Relaxed structures: Hf3ZrO8

One point defect at a time was put into Hf3ZrO8: O vacancy (site 2 of 4); F interstitial. The perfect cell has 48 atoms. Its lattice was held, and the atoms relaxed.

Hf3ZrO8 (P-4m2), relaxed in LDA (Quantum ESPRESSO):
{"group": "P-4m2", "cell": {"a": 3.542, "c": 10.179}, "sites": [["Hf", "1d", 0, 0, 0.5], ["Hf", "2f", 0.5, 0.5, 0.2505], ["O", "2g", 0, 0.5, 0.1049], ["O", "2g", 0, 0.5, 0.3541], ["O", "2g", 0, 0.5, 0.6035], ["O", "2g", 0, 0.5, 0.8528], ["Zr", "1a", 0, 0, 0]]}

A neutral O vacancy (site 2 of 4) in Hf3ZrO8 (P-4m2), 48-atom cell, relaxed in LDA (Quantum ESPRESSO):
47
Lattice="0 7.083 0 -7.083 0 0 3.5415 3.5415 10.1786" pbc="T T T"
Zr -3.532 0 0.001
Zr -0.01 0 0.001
O -3.533 1.771 1.067
O -0.009 1.771 1.067
O -3.533 5.312 1.067
O -0.009 5.312 1.067
O -5.312 3.542 1.48
O -1.771 3.542 1.509
O -1.771 7.083 1.491
O -5.312 7.083 1.583
Hf -5.312 1.786 2.547
Hf -5.312 5.297 2.547
Hf -1.771 1.752 2.559
Hf -1.771 5.331 2.559
O -3.562 1.705 3.604
O 0.02 1.705 3.604
O -3.562 5.378 3.604
O 0.02 5.378 3.604
O -5.312 3.541 4.027
O -1.771 3.542 4.037
O -1.771 7.083 4.043
Hf -3.547 3.542 5.112
Hf 0.006 3.542 5.112
Hf -3.592 7.083 5.055
Hf 0.05 7.083 5.055
O -3.547 5.308 6.137
O 0.005 5.308 6.137
O -3.547 8.858 6.137
O 0.005 8.858 6.137
O 1.771 7.083 6.523
O -1.771 3.542 6.588
O 1.771 3.542 6.571
O -1.771 7.083 6.597
Hf -1.771 5.328 7.626
Hf 1.771 5.317 7.619
Hf -1.771 8.838 7.626
Hf 1.771 8.849 7.619
O -3.544 5.311 8.677
O 0.003 5.311 8.677
O -3.544 8.855 8.677
O 0.003 8.855 8.677
O 1.771 3.541 9.103
O -1.771 7.083 9.119
O 1.771 7.083 9.086
O -1.771 3.541 9.154
Zr 0.005 7.083 10.177
Zr 3.537 7.083 10.177

A neutral F interstitial in Hf3ZrO8 (P-4m2), 48-atom cell, relaxed in LDA (Quantum ESPRESSO):
{"group": "I-4m2", "cell": {"a": 7.083, "c": 20.357}, "sites": [["F", "2b", 0, 0, 0.5], ["Hf", "4e", 0, 0, 0.124], ["Hf", "4e", 0, 0, 0.3769], ["Hf", "4f", 0, 0.5, 0.1269], ["Hf", "4f", 0, 0.5, 0.6271], ["Hf", "8h", 0.2498, 0.2502, 0.25], ["O", "8i", 0, 0.2365, 0.3209], ["O", "8i", 0, 0.2393, 0.0721], ["O", "8i", 0, 0.2406, 0.8219], ["O", "8i", 0, 0.2498, 0.5749], ["O", "8i", 0, 0.2627, 0.9476], ["O", "8i", 0, 0.2649, 0.6985], ["O", "8i", 0, 0.2659, 0.1973], ["O", "8i", 0, 0.2802, 0.4435], ["Zr", "8g", 0.2455, 0.2455, 0.5]]}
